Relaxed structures: MgCu2SiS2Se2

In MgCu2SiS2Se2, one S atom in 8 was replaced by N, P or As. All runs used one cell of 32 atoms, in which the atoms and the lattice relaxed.

MgCu2SiS2Se2 (C2), relaxed in r2SCAN+D3(BJ):
{"group": "C2", "cell": {"a": 11.755, "b": 5.502, "c": 5.516, "beta": 117.21}, "sites": [["Cu", "4c", 0.2499, 0.4997, 0.7221], ["Mg", "2a", 0, 0.5121, 0], ["S", "4c", 0.1242, 0.7688, 0.3987], ["Se", "4c", 0.1304, 0.2227, 0.8585], ["Si", "2b", 0, 0.9853, 0.5]]}

N substituting for S in MgCu2SiS2Se2 (C2), 1 in 8, spin-polarized, relaxed in r2SCAN:
32
Lattice="-2.4737 5.4589 4.8892 -2.4818 -5.4446 4.8693 11.7638 0.0085 0.0311" pbc="T T T"
Mg 5.99 0.26 0.3
Cu 2.272 -0.011 1.365
S 0.458 -1.261 1.946
N 6.126 1.525 1.91
Si 4.843 2.512 2.397
Si -1.245 -0.053 2.455
S 3.009 1.448 2.939
S 8.747 -1.169 2.972
Cu 6.943 0.299 3.176
Cu 1.164 -2.728 3.543
Cu 1.238 2.726 3.544
Se -0.637 -4.239 4.165
Se 5.398 -1.517 4.231
Se -0.553 1.229 4.221
Se 5.259 3.943 4.184
Mg 9.246 -2.623 4.893
Mg 3.454 0.051 4.89
Mg 9.274 2.802 4.914
Se 7.374 1.211 5.548
Se 7.342 -4.189 5.613
Se 1.577 -1.53 5.594
Se 1.596 3.978 5.593
Cu 5.676 2.785 6.25
Cu -0.157 -0.009 6.287
Cu 5.311 -3 6.361
S -1.99 -1.258 6.825
S 3.905 1.477 6.851
Si 8.019 -0.088 7.318
Si 2.188 2.668 7.365
S 6.304 -1.302 7.793
S 0.499 1.454 7.902
Cu 4.55 -0.012 8.449

N substituting for S in MgCu2SiS2Se2 (C2), 1 in 8, spin-polarized, relaxed in PBEsol:
32
Lattice="-2.4706 5.4378 4.8781 -2.4752 -5.4259 4.8626 11.6369 0.0048 -0.0218" pbc="T T T"
Mg 5.953 0.262 0.279
Cu 2.242 -0.02 1.342
S 0.467 -1.266 1.943
N 6.078 1.518 1.885
Si -1.243 -0.055 2.447
Si 4.783 2.502 2.365
S 8.61 -1.164 2.914
S 2.943 1.438 2.899
Cu 6.856 0.301 3.166
Cu 1.136 -2.726 3.522
Cu 1.206 2.711 3.524
Se -0.631 -4.229 4.16
Se 5.359 -1.521 4.2
Se -0.547 1.226 4.218
Se 5.196 3.926 4.154
Mg 9.115 -2.625 4.821
Mg 3.405 0.038 4.845
Mg 9.14 2.786 4.846
Se 7.232 1.201 5.476
Se 1.545 3.967 5.543
Se 7.203 -4.172 5.551
Se 1.514 -1.528 5.553
Cu 5.582 2.776 6.21
Cu 5.234 -2.942 6.338
Cu -0.188 -0.009 6.255
S -1.975 -1.266 6.809
S 3.849 1.459 6.805
Si 7.9 -0.101 7.244
Si 2.131 2.652 7.32
S 6.169 -1.305 7.721
S 0.438 1.434 7.861
Cu 4.465 -0.007 8.402

N substituting for S in MgCu2SiS2Se2 (C2), 1 in 8, spin-polarized, relaxed in r2SCAN+D3(BJ):
32
Lattice="-2.4639 5.4298 4.8621 -2.4697 -5.4169 4.8448 11.6866 0.0059 0.0181" pbc="T T T"
Mg 5.965 0.254 0.293
Cu 2.255 -0.015 1.351
S 0.455 -1.259 1.933
N 6.087 1.515 1.891
Si -1.24 -0.053 2.443
Si 4.807 2.498 2.376
S 8.681 -1.166 2.949
S 2.982 1.437 2.917
Cu 6.891 0.295 3.165
Cu 1.153 -2.72 3.519
Cu 1.226 2.711 3.523
Se -0.637 -4.219 4.142
Se 5.365 -1.508 4.206
Se -0.552 1.225 4.202
Se 5.218 3.922 4.156
Mg 9.176 -2.619 4.85
Mg 3.427 0.046 4.855
Mg 9.206 2.784 4.872
Se 7.314 1.203 5.501
Se 7.281 -4.167 5.573
Se 1.557 -1.522 5.556
Se 1.582 3.961 5.553
Cu 5.632 2.769 6.21
Cu 5.271 -2.962 6.324
Cu -0.164 -0.009 6.251
S -1.981 -1.258 6.783
S 3.874 1.463 6.803
Si 7.958 -0.094 7.261
Si 2.167 2.652 7.318
S 6.248 -1.302 7.738
S 0.486 1.44 7.859
Cu 4.513 -0.012 8.399

P substituting for S in MgCu2SiS2Se2 (C2), 1 in 8, relaxed in r2SCAN:
32
Lattice="-2.5291 5.5394 4.9402 -2.5064 -5.5034 4.9114 11.9158 -0.0242 0.0126" pbc="T T T"
Cu 2.287 0.005 1.42
S 0.464 -1.273 1.949
P 6.487 1.43 1.95
Si 10.66 -0.099 2.466
Si 4.736 2.638 2.459
S 8.952 -1.313 2.979
S 2.945 1.505 2.995
Cu 7.126 0.001 3.531
Cu 1.185 -2.717 3.569
Cu 1.142 2.764 3.567
Se -0.561 -4.283 4.233
Se 5.359 -1.525 4.236
Se -0.637 1.243 4.218
Se 5.302 4.001 4.238
Mg 3.415 -5.466 4.891
Mg -2.45 -2.681 4.942
Mg 3.431 0.08 4.942
Mg 9.366 2.816 4.931
Se 7.537 -4.287 5.609
Se 1.522 -1.499 5.638
Se 7.472 1.22 5.647
Se 1.484 3.988 5.645
Cu 5.707 -2.79 6.305
Cu -0.238 0.023 6.29
Cu 5.714 2.781 6.289
S -2.046 -1.233 6.901
S 3.905 1.506 6.912
Si -3.77 -0.035 7.41
Si 2.167 2.686 7.395
S 6.412 -1.251 7.889
S 0.426 1.521 7.878
Cu 4.585 -0.012 8.506

P substituting for S in MgCu2SiS2Se2 (C2), 1 in 8, relaxed in PBEsol:
32
Lattice="-2.5219 5.5236 4.9294 -2.4976 -5.4832 4.8965 11.7936 -0.026 -0.0305" pbc="T T T"
Cu 2.255 0.008 1.403
S 0.476 -1.273 1.942
P 6.443 1.421 1.934
Si 10.543 -0.102 2.414
Si 4.681 2.625 2.431
S 8.831 -1.321 2.919
S 2.881 1.501 2.962
Cu 1.159 -2.704 3.546
Cu 7.06 -0.02 3.509
Cu 1.113 2.761 3.548
Se -0.544 -4.265 4.229
Se 5.301 -1.516 4.211
Se -0.626 1.241 4.213
Se 5.245 3.992 4.21
Mg 3.356 -5.441 4.858
Mg -2.435 -2.666 4.932
Mg 3.374 0.087 4.909
Mg 9.247 2.808 4.872
Se 7.422 -4.272 5.539
Se 1.466 -1.493 5.596
Se 7.349 1.216 5.579
Se 1.423 3.979 5.604
Cu 5.627 2.772 6.234
Cu 5.652 -2.768 6.255
Cu -0.261 0.027 6.26
S -2.03 -1.225 6.888
S 3.863 1.501 6.878
Si -3.76 -0.029 7.392
Si 2.117 2.68 7.356
S 6.29 -1.245 7.82
S 0.367 1.516 7.833
Cu 4.502 -0.006 8.448

P substituting for S in MgCu2SiS2Se2 (C2), 1 in 8, relaxed in r2SCAN+D3(BJ):
32
Lattice="-2.5178 5.5134 4.9159 -2.4935 -5.4734 4.8834 11.8355 -0.0259 0.0008" pbc="T T T"
Cu 2.269 0.005 1.409
S 0.461 -1.268 1.934
P 6.445 1.418 1.931
Si 10.585 -0.1 2.44
Si 4.703 2.624 2.442
S 8.886 -1.312 2.954
S 2.919 1.497 2.976
Cu 1.174 -2.701 3.546
Cu 7.08 -0.004 3.51
Cu 1.129 2.752 3.546
Se -0.558 -4.257 4.211
Se 5.319 -1.514 4.21
Se -0.637 1.241 4.197
Se 5.261 3.985 4.212
Mg 3.384 -5.439 4.856
Mg -2.434 -2.665 4.917
Mg 3.404 0.081 4.91
Mg 9.298 2.802 4.894
Se 7.482 -4.261 5.562
Se 1.506 -1.487 5.6
Se 7.414 1.218 5.603
Se 1.464 3.972 5.609
Cu 5.667 2.767 6.247
Cu 5.67 -2.774 6.259
Cu -0.243 0.025 6.251
S -2.037 -1.224 6.862
S 3.874 1.498 6.867
Si -3.753 -0.031 7.371
Si 2.145 2.676 7.352
S 6.357 -1.245 7.837
S 0.41 1.514 7.833
Cu 4.545 -0.009 8.45

As substituting for S in MgCu2SiS2Se2 (C2), 1 in 8, relaxed in r2SCAN:
32
Lattice="-2.5407 5.5556 4.9487 -2.5104 -5.5143 4.9179 11.9507 -0.0323 0.0117" pbc="T T T"
Cu 2.288 0.008 1.43
As 6.558 1.394 1.941
S 0.465 -1.274 1.95
Si -1.257 -0.078 2.455
Si 4.716 2.652 2.463
S 8.999 -1.346 2.98
S 2.928 1.518 3.004
Cu 1.188 -2.715 3.573
Cu 7.189 -0.091 3.636
Cu 1.122 2.776 3.573
Se -0.546 -4.289 4.247
Se 5.344 -1.524 4.239
Se -0.654 1.247 4.218
Se 5.311 4.007 4.24
Mg 9.389 2.819 4.936
Mg -2.438 -2.687 4.959
Mg 3.419 0.09 4.951
Se 7.582 -4.311 5.606
Se 1.509 -1.492 5.645
Se 7.496 1.224 5.668
Se 1.464 3.994 5.655
Cu 5.834 -2.734 6.281
Cu -0.253 0.031 6.293
Cu 5.722 2.782 6.292
S -2.059 -1.224 6.916
S 3.905 1.514 6.923
Si -3.776 -0.019 7.434
Si 2.163 2.693 7.401
S 6.437 -1.239 7.91
S 0.412 1.537 7.875
Cu 4.59 -0.012 8.51
Mg 0.856 0.034 9.782

As substituting for S in MgCu2SiS2Se2 (C2), 1 in 8, relaxed in PBEsol:
32
Lattice="-2.5336 5.5373 4.9351 -2.5009 -5.4951 4.9045 11.8337 -0.035 -0.0282" pbc="T T T"
Cu 2.255 0.012 1.418
S 0.475 -1.274 1.944
As 6.52 1.378 1.924
Si -1.252 -0.08 2.447
Si 4.665 2.634 2.433
S 8.884 -1.361 2.924
S 2.865 1.515 2.974
Cu 1.163 -2.699 3.553
Cu 7.13 -0.116 3.612
Cu 1.093 2.774 3.555
Se -0.527 -4.272 4.246
Se 5.289 -1.514 4.216
Se -0.642 1.244 4.214
Se 5.26 3.993 4.211
Mg 3.363 0.096 4.919
Mg 9.277 2.809 4.877
Mg -2.421 -2.674 4.953
Se 7.474 -4.3 5.54
Se 1.454 -1.487 5.607
Se 7.38 1.217 5.601
Se 1.402 3.984 5.618
Cu 5.786 -2.72 6.228
Cu 5.639 2.767 6.235
Cu -0.275 0.035 6.267
S -2.042 -1.218 6.905
S 3.867 1.507 6.89
Si -3.766 -0.014 7.416
Si 2.117 2.684 7.363
S 6.319 -1.236 7.843
S 0.354 1.534 7.83
Cu 4.512 -0.011 8.453
Mg 0.804 0.035 9.73

As substituting for S in MgCu2SiS2Se2 (C2), 1 in 8, relaxed in r2SCAN+D3(BJ):
32
Lattice="-2.5293 5.5306 4.9242 -2.4982 -5.4863 4.8904 11.8693 -0.0332 -0.0015" pbc="T T T"
Cu 2.27 0.009 1.42
S 0.461 -1.27 1.934
As 6.515 1.382 1.92
Si 10.617 -0.111 2.439
Si 4.684 2.638 2.445
S 8.932 -1.346 2.955
S 2.902 1.511 2.985
Cu 1.177 -2.698 3.55
Cu 7.14 -0.096 3.611
Cu 1.109 2.764 3.552
Se -0.543 -4.264 4.226
Se 5.302 -1.512 4.211
Se -0.654 1.244 4.197
Se 5.271 3.991 4.213
Mg -2.422 -2.673 4.936
Mg 3.391 0.092 4.92
Mg 9.32 2.805 4.897
Se 7.524 -4.286 5.559
Se 1.492 -1.481 5.608
Se 7.436 1.223 5.622
Se 1.443 3.979 5.62
Cu 5.793 -2.718 6.235
Cu 5.674 2.768 6.249
Cu -0.258 0.034 6.255
S -2.05 -1.217 6.878
S 3.874 1.507 6.879
Si -3.759 -0.015 7.395
Si 2.14 2.682 7.357
S 0.396 1.53 7.831
S 6.38 -1.233 7.858
Cu 4.549 -0.009 8.455
Mg 0.835 0.033 9.721
